Relaxed structures: Ag3SbS2Se2

In Ag3SbS2Se2, a fraction x of the Se atoms was replaced by Te. Every composition used one cell of 8 atoms with 2 of these sites, and the atoms and the lattice relaxed.

Ag3SbS2Se2 (C2), relaxed in optPBE-vdW (VASP):
{"group": "C2", "cell": {"a": 12.964, "b": 5.858, "c": 6.227, "beta": 118.19}, "sites": [["Ag", "2a", 0, 0.0918, 0], ["Ag", "4c", 0.2243, 0.4557, 0.2724], ["S", "4c", 0.1113, 0.7713, 0.3546], ["Sb", "2b", 0, 0.5431, 0.5], ["Se", "4c", 0.1416, 0.2708, 0.8406]]}

Ag3SbS2Se2 (C2), relaxed in HSE06 (VASP):
{"group": "C2", "cell": {"a": 13.133, "b": 5.964, "c": 5.979, "beta": 116.48}, "sites": [["Ag", "2a", 0, 0.0092, 0], ["Ag", "4c", 0.2497, 0.014, 0.7221], ["S", "4c", 0.1159, 0.7517, 0.3814], ["Sb", "2b", 0, 0.5242, 0.5], ["Se", "4c", 0.1256, 0.2828, 0.8601]]}

Ag3SbS2TeSe (P1), relaxed in PBEsol (our DFT code):
8
Lattice="6.5236 -2.921 -0.0015 6.5283 2.9315 -0.0586 -2.6352 -0.0535 5.393" pbc="T T T"
Se 4.388 -1.367 0.749
Ag 8.95 0.086 1.669
S 7.016 1.609 1.83
Sb 5.216 0.207 2.605
S 3.285 1.465 3.378
Ag 1.536 -0.25 3.84
Te 6.112 -1.357 4.693
Ag 3.844 -2.754 5.285

Ag3SbS2TeSe (P1), relaxed in optPBE-vdW (VASP):
8
Lattice="6.596 -2.9926 -0.1355 6.584 2.9639 -0.1832 -2.7664 -0.0361 5.6462" pbc="T T T"
Se 4.296 -1.354 0.765
Ag 8.859 -0.133 1.451
S 7.032 1.623 1.758
Sb 5.206 0.256 2.618
S 3.301 1.533 3.479
Ag 1.656 -0.382 3.971
Te 6.175 -1.444 4.641
Ag 3.75 -2.578 5.466

Ag3SbS2TeSe (P1), relaxed in HSE06 (VASP):
8
Lattice="6.6394 -3.0297 0.0057 6.6323 3.0144 -0.0331 -2.6657 -0.0325 5.4652" pbc="T T T"
Se 4.56 -1.307 0.769
Ag 9.22 0.132 1.613
S 7.115 1.535 1.993
Sb 5.294 0.168 2.668
S 3.428 1.489 3.34
Ag 1.483 -0.059 3.898
Te 6.081 -1.386 4.755
Ag 3.913 -3.012 5.462

Ag3SbS2Te2 (C2), relaxed in PBEsol (our DFT code):
{"group": "C2", "cell": {"a": 13.173, "b": 5.932, "c": 6.14, "beta": 116.05}, "sites": [["Ag", "2a", 0, 0.0274, 0], ["Ag", "4c", 0.2408, 0.4867, 0.3053], ["S", "4c", 0.1152, 0.7711, 0.3583], ["Sb", "2b", 0, 0.5514, 0.5], ["Te", "4c", 0.1432, 0.268, 0.8697]]}

Ag3SbS2Te2 (C2), relaxed in HSE06 (VASP):
{"group": "C2", "cell": {"a": 13.413, "b": 6.124, "c": 6.174, "beta": 115.64}, "sites": [["Ag", "2a", 0, 0.008, 0], ["Ag", "4c", 0.2484, 0.5042, 0.3046], ["S", "4c", 0.113, 0.7574, 0.3726], ["Sb", "2b", 0, 0.5415, 0.5], ["Te", "4c", 0.1355, 0.2788, 0.8686]]}
